Relaxed structures: CsPbBr3

In CsPbBr3, a fraction x of the Br atoms was replaced by I. Every composition used one cell of 20 atoms with 12 of these sites, and the atoms and the lattice relaxed.

CsPbBr3 (Pnma), relaxed in HSE06 (VASP):
{"group": "Pnma", "cell": {"a": 9.993, "b": 4.633, "c": 17.074}, "sites": [["Br", "4c", 0.0233, 0.75, 0.3905], ["Br", "4c", 0.1656, 0.75, 0.9989], ["Br", "4c", 0.2018, 0.25, 0.2099], ["Cs", "4c", 0.0847, 0.25, 0.827], ["Pb", "4c", 0.1654, 0.75, 0.5609]]}

CsPbIBr2 (Pmn21), relaxed in PBEsol (VASP):
{"group": "Pmn2_1", "cell": {"a": 4.633, "b": 9.918, "c": 17.133}, "sites": [["Br", "2a", 0, 0.0811, 0.4938], ["Br", "2a", 0, 0.2212, 0.8866], ["Br", "2a", 0, 0.4453, 0.2937], ["Br", "2a", 0, 0.7282, 0.6059], ["Cs", "2a", 0, 0.3578, 0.6815], ["Cs", "2a", 0, 0.8312, 0.8281], ["I", "2a", 0, 0.5918, 0.0054], ["I", "2a", 0, 0.941, 0.2122], ["Pb", "2a", 0, 0.0843, 0.0546], ["Pb", "2a", 0, 0.5964, 0.4382]]}

CsPbIBr2 (Pmn21), relaxed in r2SCAN (VASP):
{"group": "Pmn2_1", "cell": {"a": 4.708, "b": 10.1, "c": 17.424}, "sites": [["Br", "2a", 0, 0.075, 0.4926], ["Br", "2a", 0, 0.2244, 0.887], ["Br", "2a", 0, 0.4463, 0.2957], ["Br", "2a", 0, 0.729, 0.6062], ["Cs", "2a", 0, 0.3594, 0.6816], ["Cs", "2a", 0, 0.8328, 0.8286], ["I", "2a", 0, 0.5895, 0.0055], ["I", "2a", 0, 0.9417, 0.2098], ["Pb", "2a", 0, 0.0857, 0.0549], ["Pb", "2a", 0, 0.5959, 0.4381]]}

Cs2Pb2I3Br3 (Pmc21), relaxed in PBEsol (VASP):
{"group": "Pmc2_1", "cell": {"a": 4.638, "b": 17.216, "c": 10.181}, "sites": [["Br", "2a", 0, 0.1476, 0.9794], ["Br", "2a", 0, 0.2493, 0.3319], ["Br", "2a", 0, 0.4605, 0.7071], ["Cs", "2a", 0, 0.079, 0.5699], ["Cs", "2b", 0.5, 0.422, 0.4177], ["I", "2b", 0.5, 0.0294, 0.2939], ["I", "2b", 0.5, 0.2481, 0.6554], ["I", "2b", 0.5, 0.369, 0.0409], ["Pb", "2a", 0, 0.3133, 0.8402], ["Pb", "2b", 0.5, 0.1907, 0.1636]]}

Cs2Pb2I3Br3 (Pmc21), relaxed in r2SCAN (VASP):
{"group": "Pmc2_1", "cell": {"a": 4.714, "b": 17.518, "c": 10.389}, "sites": [["Br", "2a", 0, 0.148, 0.9822], ["Br", "2a", 0, 0.2498, 0.3287], ["Br", "2a", 0, 0.4582, 0.7077], ["Cs", "2a", 0, 0.0786, 0.5726], ["Cs", "2b", 0.5, 0.421, 0.4159], ["I", "2b", 0.5, 0.0324, 0.2942], ["I", "2b", 0.5, 0.2479, 0.6582], ["I", "2b", 0.5, 0.369, 0.0378], ["Pb", "2a", 0, 0.3136, 0.8394], ["Pb", "2b", 0.5, 0.1912, 0.1633]]}

Cs4Pb4I9Br3 (Pm), relaxed in PBEsol (VASP):
{"group": "Pm", "cell": {"a": 10.401, "b": 4.666, "c": 17.404, "beta": 90.37}, "sites": [["Br", "1a", 0.3323, 0, 0.5025], ["Br", "1a", 0.8363, 0, 0.9986], ["Br", "1a", 0.9898, 0, 0.6043], ["Cs", "1a", 0.0686, 0, 0.8259], ["Cs", "1a", 0.5691, 0, 0.67], ["Cs", "1b", 0.4165, 0.5, 0.3376], ["Cs", "1b", 0.9142, 0.5, 0.1647], ["I", "1a", 0.2002, 0, 0.2159], ["I", "1a", 0.4748, 0, 0.8885], ["I", "1a", 0.7022, 0, 0.2881], ["I", "1b", 0.0349, 0.5, 0.3842], ["I", "1b", 0.1562, 0.5, 0.9956], ["I", "1b", 0.2939, 0.5, 0.7187], ["I", "1b", 0.5346, 0.5, 0.1146], ["I", "1b", 0.6621, 0.5, 0.506], ["I", "1b", 0.7932, 0.5, 0.7803], ["Pb", "1a", 0.3382, 0, 0.0606], ["Pb", "1a", 0.8448, 0, 0.443], ["Pb", "1b", 0.1663, 0.5, 0.5592], ["Pb", "1b", 0.6718, 0.5, 0.9416]]}

Cs4Pb4I9Br3 (Pm), relaxed in r2SCAN (VASP):
{"group": "Pm", "cell": {"a": 10.612, "b": 4.751, "c": 17.757, "beta": 90.32}, "sites": [["Br", "1a", 0.3282, 0, 0.5023], ["Br", "1a", 0.8338, 0, 0.999], ["Br", "1a", 0.9911, 0, 0.6034], ["Cs", "1a", 0.0716, 0, 0.8255], ["Cs", "1a", 0.5713, 0, 0.6704], ["Cs", "1b", 0.4143, 0.5, 0.3386], ["Cs", "1b", 0.9127, 0.5, 0.1642], ["I", "1a", 0.2015, 0, 0.2136], ["I", "1a", 0.4786, 0, 0.8895], ["I", "1a", 0.7025, 0, 0.2904], ["I", "1b", 0.0314, 0.5, 0.3855], ["I", "1b", 0.1589, 0.5, 0.9954], ["I", "1b", 0.2933, 0.5, 0.7154], ["I", "1b", 0.5324, 0.5, 0.1132], ["I", "1b", 0.664, 0.5, 0.5068], ["I", "1b", 0.7947, 0.5, 0.7826], ["Pb", "1a", 0.3379, 0, 0.0606], ["Pb", "1a", 0.8432, 0, 0.4429], ["Pb", "1b", 0.1652, 0.5, 0.5592], ["Pb", "1b", 0.6735, 0.5, 0.9414]]}

CsPbI3 (Pnma), relaxed in HSE06 (VASP):
{"group": "Pnma", "cell": {"a": 10.811, "b": 4.861, "c": 18.085}, "sites": [["Cs", "4c", 0.0766, 0.25, 0.8269], ["I", "4c", 0.0244, 0.75, 0.3908], ["I", "4c", 0.165, 0.75, 0.9978], ["I", "4c", 0.2067, 0.25, 0.2121], ["Pb", "4c", 0.163, 0.75, 0.5598]]}
